GeBi2Se2Te2 (Imm2)

GeBi2Se2Te2 was built from GeSb2Se2Te2 (Imm2; itself made from GeSb2Te4 by substitution) by replacing Sb by Bi.

Method
PBEsol: plane-wave DFT, gave the structure
PET-MAD-S 1.6: machine-learned potential, relaxed for itself
r2SCAN: meta-GGA DFT, relaxed for itself

Computing times, on virtual CPUs of a shared Intel Xeon (Granite Rapids) server
Method | k-points | One run
PBEsol | 5×5×5 | 2.4 min on 1 CPU
r2SCAN | 5×5×5 | 60 s on 1 CPU
PET-MAD-S 1.6 | n/a | under 1 s on 1 CPU
One run is the wall time to compute the 7-atom cell from scratch, at fixed geometry with those k-points, plus any analysis of its bands, orbitals and charges, which differs between methods.

A machine-learned potential finds that this structure, once disturbed, distorts and gains at least 26 meV per atom.

Properties
Property | Method and value
Formation energy (eV/atom) | PBEsol gives −0.141, PET-MAD-S 1.6 gives −0.167, r2SCAN gives −0.163
Volume per atom (Å³) | PBEsol gives 30.34, PET-MAD-S 1.6 gives 31.91, r2SCAN gives 32.07

It has no band gap in PBEsol.

Stability
At 0 K, PET-MAD-S 1.6 finds it unstable, with imaginary vibration at the zone centre (down to 85i cm⁻¹).

Structure
The crystal is orthorhombic (Imm2). Its primitive cell in JSON:
{"lattice_angstrom": [[-2.9221, 3.0368, 5.9828], [2.9221, -3.0368, 5.9828], [2.9221, 3.0368, -5.9828]], "species": ["Ge", "Se", "Se", "Bi", "Bi", "Te", "Te"], "fractional": [[0.9742, 0.9742, 0.0], [0.5087, 0.0087, 0.5], [0.7685, 0.7685, 0.0], [0.4863, 0.4863, 0.0], [0.746, 0.246, 0.5], [0.0208, 0.5208, 0.5], [0.2454, 0.2454, 0.0]]}

Ge has 3 Se at 2.46 to 3.06 and 2 Te at 2.97 Å.